Monoclinic Ge2BiInSe5 from first principles

Ge2BiInSe5 was derived from Ge2BiSbSe5 (Cm; itself made from Ge2Sb2Te5 by substitution) by replacing Sb by In.

Structure relaxed by PBEsol in our DFT code. Relaxed separately: the hybrid HSE06 (VASP), the machine-learned potential PET-OMat-S and r2SCAN (our DFT code).

Computing times, on virtual CPUs of a shared AMD EPYC server
Method | k-points | One run
PBEsol (our DFT code) | 6×6×4 | 91 s on 1 CPU
r2SCAN (our DFT code) | 6×6×4 | 85 s on 1 CPU
TASK (VASP) | 6×6×4 | not given
HSE06 (VASP) | 3×3×2 | not given
PET-OMat-S | n/a | under 1 s on 1 CPU
One run is the wall time to compute the 9-atom cell from scratch, at fixed geometry with those k-points, plus any analysis of its bands, orbitals and charges, which differs between methods. Semilocal runs correct the energies, forces and stresses of HSE06 (VASP) for a coarse k-mesh, and a single run's time leaves them out.

Spin-orbit coupling is left out of the properties listed below, though the crystal holds Bi. The HSE06 k-mesh is coarse, which can put its gap about 0.1 eV off.

The crystal is monoclinic (Cm). Its primitive cell in POSCAR format:
Ge2BiInSe5
1.0
0.1615 -2.8425 6.4943
0.1615 2.8425 6.4943
-6.3729 0 -6.521
Ge Se In Bi
2 5 1 1
Direct
0.4912 0.4912 0.9995
0.2826 0.2826 0.1992
0.3969 0.3969 0.5844
0.211 0.211 0.8152
0.0019 0.0019 0.9824
0.7964 0.7964 0.2129
0.605 0.605 0.3789
0.9123 0.9123 0.6059
0.1027 0.1027 0.4216

In has 6 Se at 2.68 to 2.85 Å; Ge has 6 Se at 2.58 to 3.19 Å; Bi has 6 Se at 2.73 to 3.17 Å.

Property | PBEsol | HSE06 | PET-OMat-S | r2SCAN
Band gap (eV) | 0.14 | 0.82 | n/a | 0.54
Formation energy (eV/atom) | −0.302 | −0.314 | −0.297 | −0.334
Volume per atom (Å³) | 25.48 | 26.69 | 27.48 | 26.92
Harmonic-mean electron mass (m_e) | n/a | 0.804 | n/a | 0.928
Harmonic-mean hole mass (m_e) | n/a | 0.28 | n/a | 0.28
Highest TO phonon at Γ (cm⁻¹) | 189 | n/a | 187 | 202

At 0 K, PBEsol finds it unstable, with imaginary vibration at the zone centre (down to 44i cm⁻¹).